Th4N4BrCl3 (I4mm)

This crystal was modelled from ThNCl (P4/nmm) by replacing 25% of the Cl by Br in an ordered pattern.

How was it computed?
We optimised the atoms and lattice with plane-wave r2SCAN in our DFT code, keeping the symmetry. We then ran the hybrid HSE06 (VASP) on the result. For comparison we relaxed it with PBEsol (our DFT code).

Computing times, on virtual CPUs of a shared AMD EPYC server
Method | k-points | One run
r2SCAN (our DFT code) | 5×5×5 | 64 s on 1 CPU
PBEsol (our DFT code) | 5×5×5 | 38 s on 1 CPU
LAK (VASP) | 5×5×5 | not given
HSEsol (VASP) | 3×3×3 | not given
HSE06 (VASP) | 3×3×3 | not given
One run is the wall time to compute the 12-atom cell from scratch, at fixed geometry with those k-points, plus any analysis of its bands, orbitals and charges, which differs between methods.

Spin-orbit coupling is left out of the properties listed below, though the crystal holds Th. The formation energy's elemental references include the Br2 molecule.

Where are the atoms?
data_Th4N4BrCl3
_symmetry_space_group_name_H-M 'I4mm'
_symmetry_Int_Tables_number 107
_cell_length_a 5.787
_cell_length_b 5.787
_cell_length_c 14.352
_cell_angle_alpha 90
_cell_angle_beta 90
_cell_angle_gamma 90
loop_
_atom_site_label
_atom_site_fract_x
_atom_site_fract_y
_atom_site_fract_z
N1 0.2496 0.2496 0.2506
Br1 0 0 0.0599
Cl1 0 0 0.5633
Cl2 0 0.5 0.4353
Th1 0 0 0.8305
Th2 0 0 0.3319
Th3 0 0.5 0.1706

What does the calculation predict?
Property | Method and value
Band gap (eV) | r2SCAN gives 2.86, HSE06 gives 3.68, PBEsol gives 2.29
Formation energy (eV/atom) | r2SCAN gives −2.405, PBEsol gives −2.184
Volume per atom (Å³) | r2SCAN gives 20.03, PBEsol gives 19.21
Mean static permittivity | r2SCAN gives 22.7, PBEsol gives 22.7
Bulk modulus (GPa) | PBEsol gives 87
Harmonic-mean electron mass (m_e) | r2SCAN gives 0.707, PBEsol gives 0.644

In r2SCAN the gap is indirect; the valence edge is mainly N p; the conduction edge is mainly Th f and Th d.

What is known of its stability?
At 0 K, r2SCAN finds no imaginary vibration at the zone centre. Its r2SCAN energy of mixing from ThNCl and ThNBr in the P4/nmm structure is +7 meV/atom.